NbMo2As3 (Amm2)

This crystal was derived from NbW2N3 (Amm2; itself made from WN by substitution) by replacing N by As, then replacing W by Mo.

How was it computed?
The geometry is from PBEsol (GPAW, 550 eV cutoff) under symmetry constraints. Values from the machine-learned potential PET-OMat-S and RPBE (VASP) follow a separate relaxation.

Computing times, on virtual CPUs of a shared server
Method | k-points | One run
PBEsol (GPAW) | 12×12×12 | 4.5 min on 8 CPUs
RPBE (VASP) | 12×12×12 | not given
TPSS (VASP) | 12×12×12 | not given
PET-OMat-S | n/a | under 1 s on 1 CPU
One run is the wall time to compute the 6-atom cell from scratch, at fixed geometry with those k-points, plus any analysis of its bands, orbitals and charges, which differs between methods.

The density of states is a broadened average over interpolated bands, and can be 20% or more from the value at the Fermi level itself.

Where are the atoms?
{"space_group": "Amm2 (No. 38)", "abc_angstrom": [3.36, 3.341, 17.386], "angles": [90, 90, 90], "sites": [["As", "2a", 0, 0, 0.4448], ["As", "2a", 0, 0, 0.7798], ["As", "2a", 0, 0, 0.1091], ["Nb", "2b", 0.5, 0, 0.6667], ["Mo", "2b", 0.5, 0, 0.9982], ["Mo", "2b", 0.5, 0, 0.3349]]}

What is known of its stability?
At 0 K, PET-OMat-S finds no imaginary vibration in a supercell of 24 atoms.

What does the calculation predict?
Formation energy (eV/atom): PBEsol gives −0.438, PET-OMat-S gives −0.354
Volume per atom (Å³): PBEsol gives 16.26, PET-OMat-S gives 16.82, RPBE gives 17.11
Bulk modulus (GPa): PET-OMat-S gives 169
Density of states at E_F (states/eV per atom): PBEsol gives 0.54, RPBE gives 0.58

It has no band gap in PBEsol, and the states at the Fermi level are mainly Mo d and Nb d.